Relaxed structures: WMo2ReSe8

Sheets with different numbers of layers were taken from layered WMo2ReSe8, stacked as in the bulk. Each sheet stands free in vacuum, and its atoms and in-plane lattice relaxed.

WMo2ReSe8 (Pm), relaxed in rVV10:
{"group": "Pm", "cell": {"a": 7.592, "b": 3.358, "c": 10.124, "beta": 99.89}, "sites": [["Mo", "1a", 0.6667, 0, 0.6672], ["Mo", "1b", 0.4141, 0.5, 0.4145], ["Re", "1a", 0.1677, 0, 0.1682], ["Se", "1a", 0.0076, 0, 0.7476], ["Se", "1a", 0.1588, 0, 0.4186], ["Se", "1a", 0.5057, 0, 0.2461], ["Se", "1a", 0.6599, 0, 0.9205], ["Se", "1b", 0.2562, 0.5, 0.9999], ["Se", "1b", 0.4101, 0.5, 0.6684], ["Se", "1b", 0.7546, 0.5, 0.4968], ["Se", "1b", 0.9132, 0.5, 0.1704], ["W", "1b", 0.916, 0.5, 0.9164]]}

WMo2ReSe8 (Pm), relaxed in r2SCAN+D3(BJ)-ATM:
{"group": "Pm", "cell": {"a": 7.547, "b": 3.346, "c": 10.049, "beta": 100.38}, "sites": [["Mo", "1a", 0.6672, 0, 0.6675], ["Mo", "1b", 0.4139, 0.5, 0.4144], ["Re", "1a", 0.1667, 0, 0.1673], ["Se", "1a", 0.0041, 0, 0.7501], ["Se", "1a", 0.163, 0, 0.4156], ["Se", "1a", 0.5003, 0, 0.2485], ["Se", "1a", 0.6641, 0, 0.9185], ["Se", "1b", 0.2507, 0.5, 0.0037], ["Se", "1b", 0.4145, 0.5, 0.6663], ["Se", "1b", 0.7506, 0.5, 0.4994], ["Se", "1b", 0.9198, 0.5, 0.1677], ["W", "1b", 0.9156, 0.5, 0.916]]}

A sheet of WMo2ReSe8 (Pm), 1 layer, relaxed in r2SCAN+D3(BJ):
12
Lattice="3.3631 0 0 0 11.4588 0 0 0 16.4056" pbc="T T F"
Se 1.682 0.981 6.607
Se 0 3.803 6.57
Se 1.682 6.68 6.569
Se 0 9.558 6.55
Re 0 1.913 8.202
Mo 1.682 4.753 8.202
Mo 0 7.647 8.202
W 1.682 10.488 8.202
Se 1.682 0.981 9.797
Se 0 3.803 9.835
Se 1.682 6.68 9.836
Se 0 9.558 9.854

A sheet of WMo2ReSe8 (Pm), 1 layer, relaxed in rVV10:
12
Lattice="3.3946 0 0 0 11.6322 0 0 0 16.4056" pbc="T T F"
Se 0 3.871 6.519
Se 1.697 6.775 6.54
Se 0 9.699 6.507
Se 1.697 0.99 6.575
Re 0 1.98 8.202
Mo 1.697 4.808 8.202
Mo 0 7.772 8.202
W 1.697 10.625 8.202
Se 1.697 0.99 9.83
Se 0 3.871 9.886
Se 1.697 6.775 9.865
Se 0 9.699 9.897

A sheet of WMo2ReSe8 (Pm), 1 layer, relaxed in r2SCAN+D3(BJ)-ATM:
12
Lattice="3.3623 0 0 0 11.4625 0 0 0 16.4056" pbc="T T F"
Se 1.681 0.981 6.606
Se 0 3.804 6.57
Se 1.681 6.682 6.569
Se 0 9.561 6.551
Re 0 1.914 8.202
Mo 1.681 4.755 8.202
Mo 0 7.649 8.202
W 1.681 10.491 8.202
Se 1.681 0.981 9.798
Se 0 3.804 9.835
Se 1.681 6.682 9.836
Se 0 9.561 9.854

A sheet of WMo2ReSe8 (Pm), 2 layers, relaxed in r2SCAN+D3(BJ):
24
Lattice="3.3541 0 0 0 11.4393 0 0 0 22.9441" pbc="T T F"
Se 1.677 0.986 6.642
Se 0 3.8 6.605
Se 1.677 6.67 6.602
Se 0 9.549 6.584
Re 0 1.918 8.245
Mo 1.677 4.746 8.241
Mo 0 7.64 8.236
W 1.677 10.475 8.241
Se 1.677 0.982 9.847
Se 0 3.806 9.882
Se 1.677 6.674 9.874
Se 0 9.545 9.894
Se 0 1.9 13.048
Se 1.677 4.777 13.095
Se 0 7.596 13.058
Se 1.677 10.467 13.073
Mo 0 -0.001 14.707
W 1.677 2.832 14.702
Re 0 5.715 14.698
Mo 1.677 8.53 14.701
Se 1.677 4.781 16.301
Se 0 7.592 16.341
Se 1.677 10.461 16.338
Se 0 1.906 16.361

A sheet of WMo2ReSe8 (Pm), 2 layers, relaxed in rVV10:
24
Lattice="3.3645 0 0 0 11.5651 0 0 0 22.9441" pbc="T T F"
Se 1.682 0.986 6.535
Se 0 3.84 6.511
Se 1.682 6.731 6.509
Se 0 9.644 6.501
Re 0 1.94 8.199
Mo 1.682 4.795 8.199
Mo 0 7.705 8.193
W 1.682 10.594 8.201
Se 1.682 0.98 9.885
Se 0 3.845 9.905
Se 1.682 6.734 9.891
Se 0 9.639 9.898
Se 0 1.929 13.04
Se 0 7.689 13.043
Se 1.682 4.83 13.053
Se 1.682 10.587 13.061
Mo 0 0.004 14.748
W 1.682 2.882 14.742
Re 0 5.787 14.742
Mo 1.682 8.632 14.744
Se 0 1.935 16.446
Se 1.682 4.837 16.408
Se 0 7.685 16.433
Se 1.682 10.583 16.426

A sheet of WMo2ReSe8 (Pm), 2 layers, relaxed in r2SCAN+D3(BJ)-ATM:
24
Lattice="3.358 0 0 0 11.4508 0 0 0 22.9441" pbc="T T F"
Se 1.679 0.989 6.611
Se 0 3.806 6.576
Se 1.679 6.68 6.571
Se 0 9.562 6.555
Re 0 1.919 8.213
Mo 1.679 4.756 8.21
Mo 0 7.649 8.206
W 1.679 10.491 8.21
Se 1.679 0.986 9.816
Se 0 3.811 9.849
Se 1.679 6.683 9.844
Se 0 9.558 9.862
Se 0 1.899 13.08
Se 1.679 4.779 13.126
Se 0 7.601 13.092
Se 1.679 10.475 13.102
W 1.679 2.833 14.732
Re 0 5.714 14.729
Mo 1.679 8.542 14.733
Mo 0 11.444 14.737
Se 1.679 4.782 16.331
Se 0 1.905 16.389
Se 0 7.597 16.369
Se 1.679 10.471 16.37

A sheet of WMo2ReSe8 (Pm), 3 layers, relaxed in r2SCAN+D3(BJ):
36
Lattice="3.3498 0 0 0 11.4262 0 0 0 29.4825" pbc="T T F"
Se 0 3.796 6.647
Se 1.675 6.662 6.645
Se 0 9.54 6.628
Se 1.675 0.986 6.684
Re 0 1.915 8.289
Mo 1.675 4.738 8.286
Mo 0 7.632 8.281
W 1.675 10.468 8.286
Se 1.675 0.982 9.898
Se 0 3.801 9.931
Se 1.675 6.666 9.921
Se 0 9.536 9.942
Se 0 1.906 13.084
Se 1.675 4.778 13.131
Se 0 7.591 13.095
Se 1.675 10.458 13.107
Mo 0 0.005 14.741
W 1.675 2.836 14.741
Re 0 5.713 14.74
Mo 1.675 8.524 14.74
Se 0 1.908 16.401
Se 1.675 4.779 16.351
Se 0 7.593 16.386
Se 1.675 10.456 16.376
Se 0 5.697 19.54
Se 0 11.386 19.548
Se 1.675 2.827 19.563
Se 1.675 8.57 19.583
Mo 1.675 0.892 21.194
Mo 0 3.797 21.201
W 1.675 6.629 21.195
Re 0 9.505 21.19
Se 1.675 2.821 22.833
Se 1.675 8.574 22.796
Se 0 11.382 22.835
Se 0 5.703 22.856

A sheet of WMo2ReSe8 (Pm), 3 layers, relaxed in rVV10:
36
Lattice="3.3628 0 0 0 11.5632 0 0 0 29.4825" pbc="T T F"
Se 1.681 0.984 6.521
Se 0 3.836 6.502
Se 1.681 6.73 6.496
Se 0 9.642 6.49
Re 0 1.932 8.188
Mo 1.681 4.797 8.188
Mo 0 7.703 8.18
W 1.681 10.594 8.188
Se 1.681 0.978 9.874
Se 0 3.842 9.889
Se 1.681 6.734 9.879
Se 0 9.636 9.886
Se 0 1.925 13.04
Se 0 7.685 13.047
Se 1.681 10.582 13.049
Se 1.681 4.828 13.055
W 1.681 2.88 14.742
Re 0 5.78 14.74
Mo 1.681 8.642 14.743
Mo 0 11.555 14.74
Se 0 1.925 16.445
Se 1.681 4.828 16.426
Se 0 7.687 16.441
Se 1.681 10.582 16.436
Se 1.681 2.869 19.61
Se 0 5.774 19.59
Se 1.681 8.676 19.608
Se 0 11.536 19.59
Mo 1.681 0.914 21.292
Mo 0 3.851 21.298
W 1.681 6.726 21.292
Re 0 9.636 21.29
Se 1.681 2.863 22.975
Se 0 5.781 22.996
Se 1.681 8.682 22.955
Se 0 11.532 22.982

A sheet of WMo2ReSe8 (Pm), 3 layers, relaxed in r2SCAN+D3(BJ)-ATM:
36
Lattice="3.3528 0 0 0 11.4464 0 0 0 29.4825" pbc="T T F"
Se 1.676 0.991 6.618
Se 0 3.808 6.582
Se 1.676 6.68 6.578
Se 0 9.56 6.562
Re 0 1.924 8.221
Mo 1.676 4.757 8.219
Mo 0 7.648 8.214
W 1.676 10.489 8.219
Se 1.676 0.988 9.829
Se 0 3.813 9.861
Se 1.676 6.683 9.855
Se 0 9.556 9.873
Se 0 1.908 13.084
Se 1.676 4.786 13.132
Se 0 7.606 13.097
Se 1.676 10.477 13.105
Mo 0 0.002 14.741
W 1.676 2.839 14.741
Re 0 5.723 14.74
Mo 1.676 8.545 14.74
Se 1.676 4.786 16.349
Se 0 1.91 16.399
Se 0 7.607 16.385
Se 1.676 10.476 16.378
Se 1.676 2.827 19.63
Se 0 5.701 19.608
Se 0 11.402 19.617
Se 1.676 8.579 19.652
Mo 1.676 0.893 21.261
Mo 0 3.797 21.267
W 1.676 6.634 21.262
Re 0 9.519 21.258
Se 1.676 2.822 22.9
Se 0 5.707 22.921
Se 1.676 8.583 22.863
Se 0 11.398 22.901
